Ti8Ta (I4/mmm)

The starting structure is a calculated one from the Alexandria database (agm005548338).

Method
We optimised the atoms and lattice with plane-wave r2SCAN in our DFT code, keeping the symmetry. We then ran the hybrid HSE06 (our DFT code) on the result. For comparison we relaxed it with PBEsol (our DFT code) and the machine-learned potential MACE-MPA-0.

Computing times, on virtual CPUs of a shared AMD EPYC server
Method | k-points | One run
r2SCAN (our DFT code) | 9×9×9 | 82 s on 1 CPU
r2SCAN (VASP) | 9×9×9 | not given
PBEsol (our DFT code) | 9×9×9 | 44 s on 1 CPU
r2SCAN+D3(BJ)-ATM (our DFT code) | 9×9×9 | 46 s on 1 CPU
HSE06 (our DFT code) | 9×9×9 | 65 s on 16 CPUs
HSEsol (our DFT code) | 9×9×9 | 64 s on 16 CPUs
MACE-MPA-0 | n/a | under 1 s on 1 CPU
PBEsol+DMFT (w2dynamics) | 10×10×10 | not given
One run is the wall time to compute the 9-atom cell from scratch, at fixed geometry with those k-points, plus any analysis of its bands, orbitals and charges, which differs between methods. DMFT's k-points and times are for primitive cells, which can have fewer atoms, and one run covers its bands and all the iterations of its loop.

HSE06 tends to make a metal's bands too wide and its moments too large, so a GGA is often nearer to measurement. The density of states is a broadened average over interpolated bands, and can be 20% or more from the value at the Fermi level itself.

Structure
{"space_group": "I4/mmm (No. 139)", "abc_angstrom": [8.76, 8.76, 4.091], "angles": [90, 90, 90], "sites": [["Ti", "8h", 0.3326, 0.3326, 0], ["Ti", "8i", 0, 0.3343, 0], ["Ta", "2a", 0, 0, 0]]}

Properties
Property | r2SCAN | HSE06 | PBEsol | MACE-MPA-0
Formation energy (eV/atom) | 0.085 | n/a | 0.075 | 0.066
Volume per atom (Å³) | 17.44 | n/a | 16.80 | 17.33
Bulk modulus (GPa) | n/a | n/a | 124 | 113
Density of states at E_F (states/eV per atom) | 1.49 | 0.99 | 1.59 | n/a
Shear modulus (GPa) | n/a | n/a | 30 | 32
Debye temperature from elasticity (K) | n/a | n/a | 291 | 301
Highest phonon at Γ (cm⁻¹) | n/a | n/a | 232 | 178

It has no band gap in r2SCAN, and the states at the Fermi level are mainly Ti d. It has none in HSE06 or HSEsol either. Dynamical mean-field theory (PBEsol+DMFT in w2dynamics; U = 3.7 eV and J = 0.57 eV on Ti d) describes the paramagnet at 600 K. Such results depend on U and J. The paramagnet is a Fermi liquid. It has a mass enhancement of 1.2 and no large unscreened d moment.

Stability
At 0 K, PBEsol finds no imaginary vibration at the zone centre, though MACE-MPA-0 finds it unstable, with imaginary vibration in a supercell of 72 atoms (down to 52i cm⁻¹). In r2SCAN it is unstable against its elements.